Relaxed structures: CoCu3Al4

In CoCu3Al4, every Co atom was replaced by Ru, Rh, Ir or Pt. Each began in the structure of CoCu3Al4, and the atoms and the lattice relaxed within its symmetry.

CoCu3Al4 (P4/mmm), spin-polarized, relaxed in PBEsol (Quantum ESPRESSO):
{"group": "P4/mmm", "cell": {"a": 2.858, "c": 12.191}, "sites": [["Al", "2h", 0.5, 0.5, 0.1123], ["Al", "2h", 0.5, 0.5, 0.3692], ["Co", "1a", 0, 0, 0], ["Cu", "1b", 0, 0, 0.5], ["Cu", "2g", 0, 0, 0.2415]]}

RuCu3Al4 (P4/mmm), relaxed in r2SCAN (VASP):
{"group": "P4/mmm", "cell": {"a": 3.043, "c": 11.261}, "sites": [["Al", "2h", 0.5, 0.5, 0.1214], ["Al", "2h", 0.5, 0.5, 0.3752], ["Cu", "1b", 0, 0, 0.5], ["Cu", "2g", 0, 0, 0.2532], ["Ru", "1a", 0, 0, 0]]}

RuCu3Al4 (P4/mmm), relaxed in PBEsol (Quantum ESPRESSO):
{"group": "P4/mmm", "cell": {"a": 3.052, "c": 11.147}, "sites": [["Al", "2h", 0.5, 0.5, 0.122], ["Al", "2h", 0.5, 0.5, 0.3756], ["Cu", "1b", 0, 0, 0.5], ["Cu", "2g", 0, 0, 0.2533], ["Ru", "1a", 0, 0, 0]]}

RhCu3Al4 (P4/mmm), unstable to distortion according to a learned potential, relaxed in PBEsol (Quantum ESPRESSO):
{"group": "P4/mmm", "cell": {"a": 2.999, "c": 11.525}, "sites": [["Al", "2h", 0.5, 0.5, 0.1253], ["Al", "2h", 0.5, 0.5, 0.3751], ["Cu", "1b", 0, 0, 0.5], ["Cu", "2g", 0, 0, 0.2533], ["Rh", "1a", 0, 0, 0]]}

IrCu3Al4 (P4/mmm), unstable to distortion according to a learned potential, relaxed in r2SCAN (VASP):
{"group": "P4/mmm", "cell": {"a": 2.992, "c": 11.651}, "sites": [["Al", "2h", 0.5, 0.5, 0.1281], ["Al", "2h", 0.5, 0.5, 0.3755], ["Cu", "1b", 0, 0, 0.5], ["Cu", "2g", 0, 0, 0.2548], ["Ir", "1a", 0, 0, 0]]}

IrCu3Al4 (P4/mmm), unstable to distortion according to a learned potential, relaxed in PBEsol (Quantum ESPRESSO):
{"group": "P4/mmm", "cell": {"a": 3.002, "c": 11.536}, "sites": [["Al", "2h", 0.5, 0.5, 0.1284], ["Al", "2h", 0.5, 0.5, 0.3756], ["Cu", "1b", 0, 0, 0.5], ["Cu", "2g", 0, 0, 0.2548], ["Ir", "1a", 0, 0, 0]]}

PtCu3Al4 (P4/mmm), unstable to distortion according to a learned potential, relaxed in r2SCAN (VASP):
{"group": "P4/mmm", "cell": {"a": 3.089, "c": 11.228}, "sites": [["Al", "2h", 0.5, 0.5, 0.1298], ["Al", "2h", 0.5, 0.5, 0.3766], ["Cu", "1b", 0, 0, 0.5], ["Cu", "2g", 0, 0, 0.2573], ["Pt", "1a", 0, 0, 0]]}

PtCu3Al4 (P4/mmm), unstable to distortion according to a learned potential, relaxed in PBEsol (Quantum ESPRESSO):
{"group": "P4/mmm", "cell": {"a": 3.094, "c": 11.138}, "sites": [["Al", "2h", 0.5, 0.5, 0.1299], ["Al", "2h", 0.5, 0.5, 0.3767], ["Cu", "1b", 0, 0, 0.5], ["Cu", "2g", 0, 0, 0.2573], ["Pt", "1a", 0, 0, 0]]}
